Relaxed structures: ZrAs

One point defect at a time was put into ZrAs: As vacancy (site 1 of 2); As-on-Zr antisite; H interstitial. The perfect cell has 32 atoms. Its lattice was held, and the atoms relaxed.

A neutral As vacancy (site 1 of 2) in ZrAs (P63/mmc), 32-atom cell, relaxed in PBE (VASP):
{"group": "P-3m1", "cell": {"a": 7.666, "c": 12.957}, "sites": [["As", "1b", 0, 0, 0.5], ["As", "2d", "1/3", "2/3", 0.2429], ["As", "3e", 0, 0.5, 0], ["As", "3f", 0, 0.5, 0.5], ["As", "6i", 0.1653, 0.3305, 0.7507], ["Zr", "2d", "1/3", "2/3", 0.6172], ["Zr", "2d", "1/3", "2/3", 0.8835], ["Zr", "6i", 0.1642, 0.3284, 0.1173], ["Zr", "6i", 0.1672, 0.3345, 0.3825]]}

A neutral As-on-Zr antisite in ZrAs (P63/mmc), 32-atom cell, relaxed in PBE (VASP):
{"group": "P3m1", "cell": {"a": 7.666, "c": 12.957}, "sites": [["As", "1a", 0, 0, 0.1667], ["As", "1a", 0, 0, 0.7469], ["As", "1b", "1/3", "2/3", 0.4966], ["As", "1b", "1/3", "2/3", 0.9975], ["As", "1c", "2/3", "1/3", 0.2465], ["As", "3d", 0.1745, 0.349, 0.249], ["As", "3d", 0.3154, 0.1577, 0.0007], ["As", "3d", 0.3322, 0.1661, 0.5009], ["As", "3d", 0.5016, 0.0031, 0.7485], ["Zr", "1a", 0, 0, 0.386], ["Zr", "1c", "2/3", "1/3", 0.6151], ["Zr", "1c", "2/3", "1/3", 0.883], ["Zr", "3d", 0.1676, 0.3351, 0.8793], ["Zr", "3d", 0.1683, 0.3366, 0.6152], ["Zr", "3d", 0.5032, 0.0063, 0.3831], ["Zr", "3d", 0.5035, 0.007, 0.1104]]}

A neutral H interstitial in ZrAs (P63/mmc), 32-atom cell, relaxed in PBE (VASP):
{"group": "P3m1", "cell": {"a": 7.666, "c": 12.957}, "sites": [["As", "1a", 0, 0, 0.7541], ["As", "1b", "1/3", "2/3", 0.0208], ["As", "1b", "1/3", "2/3", 0.5028], ["As", "1c", "2/3", "1/3", 0.2522], ["As", "3d", 0.1658, 0.3316, 0.2488], ["As", "3d", 0.3295, 0.1648, 0.9952], ["As", "3d", 0.3339, 0.1669, 0.4973], ["As", "3d", 0.5025, 0.005, 0.7452], ["H", "1b", "1/3", "2/3", 0.8424], ["Zr", "1a", 0, 0, 0.1163], ["Zr", "1a", 0, 0, 0.3825], ["Zr", "1c", "2/3", "1/3", 0.6126], ["Zr", "1c", "2/3", "1/3", 0.8821], ["Zr", "3d", 0.0054, 0.5027, 0.3824], ["Zr", "3d", 0.1637, 0.3275, 0.6159], ["Zr", "3d", 0.1788, 0.3577, 0.8824], ["Zr", "3d", 0.506, 0.012, 0.1164]]}
